Relaxed structures: CrMn2Ga

One point defect at a time was put into CrMn2Ga: Mn-on-Cr antisite; Mn vacancy. The perfect cell has 32 atoms. Its lattice was held, and the atoms relaxed.

CrMn2Ga (Fm-3m), spin-polarized, relaxed in PBEsol (our DFT code) (doubtful):
{"group": "Fm-3m", "cell": {"a": 5.663}, "sites": [["Cr", "4a", 0, 0, 0], ["Ga", "4b", 0, 0, 0.5], ["Mn", "8c", 0.25, 0.25, 0.25]]}

CrMn2Ga (Fm-3m), spin-polarized, relaxed in r2SCAN (VASP) (doubtful):
{"group": "Fm-3m", "cell": {"a": 6.146}, "sites": [["Cr", "4a", 0, 0, 0], ["Ga", "4b", 0, 0, 0.5], ["Mn", "8c", 0.25, 0.25, 0.25]]}

A neutral Mn-on-Cr antisite in CrMn2Ga (Fm-3m), 32-atom cell, spin-polarized, relaxed in PBEsol (our DFT code) (doubtful):
{"group": "Fm-3m", "cell": {"a": 11.325}, "sites": [["Cr", "4b", 0, 0, 0.5], ["Cr", "24d", 0, 0.25, 0.25], ["Ga", "8c", 0.25, 0.25, 0.25], ["Ga", "24e", 0, 0, 0.2488], ["Mn", "4a", 0, 0, 0], ["Mn", "32f", 0.1247, 0.1247, 0.3753], ["Mn", "32f", 0.1254, 0.1254, 0.1254]]}

A neutral Mn vacancy in CrMn2Ga (Fm-3m), 32-atom cell, spin-polarized, relaxed in PBEsol (our DFT code) (doubtful):
{"group": "F-43m", "cell": {"a": 11.325}, "sites": [["Cr", "16e", 0.1265, 0.1265, 0.1265], ["Cr", "16e", 0.1276, 0.1276, 0.6276], ["Ga", "16e", 0.1131, 0.1131, 0.8869], ["Ga", "16e", 0.1257, 0.1257, 0.3743], ["Mn", "4b", 0, 0, 0.5], ["Mn", "4c", 0.25, 0.25, 0.25], ["Mn", "4d", 0.25, 0.25, 0.75], ["Mn", "24f", 0, 0, 0.2542], ["Mn", "24g", 0.0042, 0.25, 0.75]]}

A neutral Mn vacancy in CrMn2Ga (Fm-3m), 32-atom cell, spin-polarized, relaxed in r2SCAN (VASP) (doubtful):
{"group": "F-43m", "cell": {"a": 12.291}, "sites": [["Cr", "16e", 0.096, 0.096, 0.096], ["Cr", "16e", 0.133, 0.133, 0.633], ["Ga", "16e", 0.1238, 0.1238, 0.3762], ["Ga", "16e", 0.1264, 0.1264, 0.8736], ["Mn", "4b", 0, 0, 0.5], ["Mn", "4c", 0.25, 0.25, 0.25], ["Mn", "4d", 0.25, 0.25, 0.75], ["Mn", "24f", 0, 0, 0.2662], ["Mn", "24g", 0.0149, 0.25, 0.25]]}
